Relaxed structures: WMo3Se8

In WMo3Se8, every W atom was replaced by Nb or Re. Each began in the structure of WMo3Se8, and the atoms and the lattice relaxed within its symmetry.

WMo3Se8 (P-6m2), relaxed in optB86b-vdW (VASP):
{"group": "P-6m2", "cell": {"a": 3.299, "c": 26.125}, "sites": [["Mo", "1a", 0, 0, 0], ["Mo", "2h", "1/3", "2/3", 0.2497], ["Se", "2g", 0, 0, 0.1855], ["Se", "2g", 0, 0, 0.3139], ["Se", "2h", "1/3", "2/3", 0.0642], ["Se", "2h", "1/3", "2/3", 0.4355], ["W", "1b", 0, 0, 0.5]]}

NbMo3Se8 (P-6m2), relaxed in rVV10 (our DFT code):
{"group": "P-6m2", "cell": {"a": 3.394, "c": 26.117}, "sites": [["Mo", "1a", 0, 0, 0], ["Mo", "2h", "1/3", "2/3", 0.2494], ["Nb", "1b", 0, 0, 0.5], ["Se", "2g", 0, 0, 0.1853], ["Se", "2g", 0, 0, 0.3134], ["Se", "2h", "1/3", "2/3", 0.0641], ["Se", "2h", "1/3", "2/3", 0.4336]]}

NbMo3Se8 (P-6m2), relaxed in HSE06+D3(BJ) (our DFT code):
{"group": "P-6m2", "cell": {"a": 3.269, "c": 24.877}, "sites": [["Mo", "1a", 0, 0, 0], ["Mo", "2h", "1/3", "2/3", 0.2495], ["Nb", "1b", 0, 0, 0.5], ["Se", "2g", 0, 0, 0.1835], ["Se", "2g", 0, 0, 0.3155], ["Se", "2h", "1/3", "2/3", 0.066], ["Se", "2h", "1/3", "2/3", 0.4315]]}

ReMo3Se8 (P-6m2), unstable to distortion according to a learned potential, relaxed in rVV10 (our DFT code):
{"group": "P-6m2", "cell": {"a": 3.364, "c": 26.053}, "sites": [["Mo", "1a", 0, 0, 0], ["Mo", "2h", "1/3", "2/3", 0.2515], ["Re", "1b", 0, 0, 0.5], ["Se", "2g", 0, 0, 0.1868], ["Se", "2g", 0, 0, 0.3162], ["Se", "2h", "1/3", "2/3", 0.0647], ["Se", "2h", "1/3", "2/3", 0.4364]]}

ReMo3Se8 (P-6m2), unstable to distortion according to a learned potential, relaxed in HSE06+D3(BJ) (our DFT code):
{"group": "P-6m2", "cell": {"a": 3.223, "c": 24.912}, "sites": [["Mo", "1a", 0, 0, 0], ["Mo", "2h", "1/3", "2/3", 0.2509], ["Re", "1b", 0, 0, 0.5], ["Se", "2g", 0, 0, 0.1843], ["Se", "2g", 0, 0, 0.3175], ["Se", "2h", "1/3", "2/3", 0.0666], ["Se", "2h", "1/3", "2/3", 0.4334]]}
